Relaxed structures: Pd8In

Films of Pd8In with (110) faces were cut to different thicknesses. Each has the bulk's composition, and bare surfaces. Indices refer to the conventional cell of the ordered crystal (I4/mmm). On the cubic axes of the simpler crystal in which Pd and In aren't told apart, (110) is of the type {100}. The in-plane lattice was held at the bulk's, and all atoms relaxed.

The (110) surface of Pd8In (I4/mmm), 5.9 Å film, relaxed in r2SCAN:
9
Lattice="3.9267 0 0 -1.9634 5.9319 0 0 0 16.9478" pbc="T T F"
Pd 0 0 6.5
Pd 1.963 1.966 6.53
Pd 0 3.966 6.53
In 1.963 0 8.474
Pd 0 1.992 8.474
Pd 1.963 3.939 8.474
Pd 0 0 10.448
Pd 1.963 1.966 10.418
Pd 0 3.966 10.418

The (110) surface of Pd8In (I4/mmm), 5.9 Å film, relaxed in PBEsol:
9
Lattice="3.9066 0 0 -1.9533 5.8774 0 0 0 16.9478" pbc="T T F"
Pd 0 0 6.518
Pd 1.953 1.955 6.547
Pd 0 3.923 6.547
In 1.953 0 8.474
Pd 0 1.978 8.474
Pd 1.953 3.899 8.474
Pd 0 0 10.43
Pd 1.953 1.955 10.401
Pd 0 3.923 10.401

The (110) surface of Pd8In (I4/mmm), 11.8 Å film, relaxed in r2SCAN:
18
Lattice="3.9267 0 0 -1.9634 5.9319 0 0 0 22.8246" pbc="T T F"
Pd 0 0 6.48
Pd 1.963 1.98 6.506
Pd 0 3.952 6.506
In 1.963 0 8.435
Pd 0 1.988 8.458
Pd 1.963 3.943 8.458
Pd 0 0 10.434
Pd 1.963 1.98 10.437
Pd 0 3.952 10.437
Pd 1.963 0 12.391
Pd 0 1.98 12.388
Pd 1.963 3.952 12.388
In 0 0 14.39
Pd 1.963 1.988 14.367
Pd 0 3.943 14.367
Pd 1.963 0 16.344
Pd 0 1.98 16.318
Pd 1.963 3.952 16.318

The (110) surface of Pd8In (I4/mmm), 11.8 Å film, relaxed in PBEsol:
18
Lattice="3.9066 0 0 -1.9533 5.8774 0 0 0 22.8246" pbc="T T F"
Pd 0 0 6.527
Pd 1.953 1.968 6.551
Pd 0 3.909 6.551
In 1.953 0 8.463
Pd 0 1.975 8.483
Pd 1.953 3.902 8.483
Pd 0 0 10.447
Pd 1.953 1.964 10.448
Pd 0 3.913 10.448
Pd 1.953 0 12.377
Pd 0 1.964 12.377
Pd 1.953 3.913 12.377
Pd 1.953 1.975 14.341
Pd 0 3.902 14.341
In 0 0 14.362
Pd 1.953 0 16.298
Pd 0 1.968 16.274
Pd 1.953 3.909 16.274

The (110) surface of Pd8In (I4/mmm), 17.6 Å film, relaxed in r2SCAN:
27
Lattice="3.9267 0 0 -1.9634 5.9319 0 0 0 28.7014" pbc="T T F"
Pd 0 0 6.45
Pd 1.963 1.98 6.48
Pd 0 3.952 6.48
In 1.963 0 8.409
Pd 0 1.987 8.43
Pd 1.963 3.945 8.43
Pd 0 0 10.41
Pd 1.963 1.98 10.41
Pd 0 3.952 10.41
Pd 1.963 0 12.368
Pd 0 1.986 12.367
Pd 1.963 3.946 12.367
In 0 0 14.351
Pd 1.963 1.987 14.351
Pd 0 3.945 14.351
Pd 1.963 0 16.333
Pd 0 1.986 16.334
Pd 1.963 3.946 16.334
Pd 0 0 18.292
Pd 1.963 1.98 18.291
Pd 0 3.952 18.291
In 1.963 0 20.293
Pd 0 1.987 20.271
Pd 1.963 3.945 20.271
Pd 1.963 1.98 22.221
Pd 0 3.952 22.221
Pd 0 0 22.251

The (110) surface of Pd8In (I4/mmm), 17.6 Å film, relaxed in PBEsol:
27
Lattice="3.9066 0 0 -1.9533 5.8774 0 0 0 28.7014" pbc="T T F"
Pd 0 0 6.522
Pd 1.953 1.966 6.55
Pd 0 3.911 6.55
In 1.953 0 8.463
Pd 0 1.975 8.481
Pd 1.953 3.903 8.481
Pd 0 0 10.45
Pd 1.953 1.965 10.447
Pd 0 3.913 10.447
Pd 1.953 0 12.38
Pd 0 1.969 12.382
Pd 1.953 3.908 12.382
In 0 0 14.351
Pd 1.953 1.975 14.351
Pd 0 3.903 14.351
Pd 1.953 0 16.321
Pd 0 1.969 16.319
Pd 1.953 3.908 16.319
Pd 0 0 18.252
Pd 1.953 1.965 18.255
Pd 0 3.913 18.255
In 1.953 0 20.239
Pd 0 1.975 20.22
Pd 1.953 3.903 20.22
Pd 0 0 22.18
Pd 1.953 1.966 22.151
Pd 0 3.911 22.151
